Monoclinic Sc4Al3Ga from first principles

Sc4Al3Ga was modelled from ScGa (Cmcm) by replacing 75% of the Ga by Al in an ordered pattern.

How was it computed?
The DFT code relaxed the cell in r2SCAN, with the DFT code's soft PAW datasets, plane waves to 500 eV, Gaussian smearing of 0.1 eV. A copy was also relaxed with PBEsol and the machine-learned potential PET-OMat-S.

Computing times, on virtual CPUs of a shared Intel Xeon server
Method | k-points | One run
r2SCAN | 7×7×7 | 3.5 min on 1 CPU
PBEsol | 7×7×7 | 2.1 min on 1 CPU
PET-OMat-S | n/a | 1.2 s on 1 CPU
One run is the wall time to compute the 8-atom cell from scratch, at fixed geometry with those k-points, plus any analysis of its bands, orbitals and charges, which differs between methods.

The cell's proportions changed by 32% as it relaxed. The density of states is a broadened average over interpolated bands, and can be 20% or more from the value at the Fermi level itself.

Where are the atoms?
data_Sc4Al3Ga
_symmetry_space_group_name_H-M 'Cm'
_symmetry_Int_Tables_number 8
_cell_length_a 6.88
_cell_length_b 8.526
_cell_length_c 5.706
_cell_angle_alpha 90
_cell_angle_beta 107.13
_cell_angle_gamma 90
loop_
_atom_site_label
_atom_site_fract_x
_atom_site_fract_y
_atom_site_fract_z
Sc1 0.2017 0.268 0.3131
Sc2 0.0452 0 0.6761
Sc3 0.5484 0 0.6921
Al1 0.3407 0.2518 0.8578
Ga1 0.9387 0 0.1466
Al2 0.3829 0 0.1436

What is known of its stability?
At 0 K, r2SCAN finds it unstable, with imaginary vibration at the zone centre (down to 36i cm⁻¹).

What does the calculation predict?
Property | Method and value
Formation energy (eV/atom) | r2SCAN gives −0.505, PBEsol gives −0.464, PET-OMat-S gives −0.453
Volume per atom (Å³) | r2SCAN gives 19.99, PBEsol gives 19.47, PET-OMat-S gives 20.05
Density of states within 0.4 eV of E_F (states/eV per atom) | r2SCAN gives 0.86, PBEsol gives 0.96

It has no band gap in r2SCAN, and the states at the Fermi level are mainly Sc d.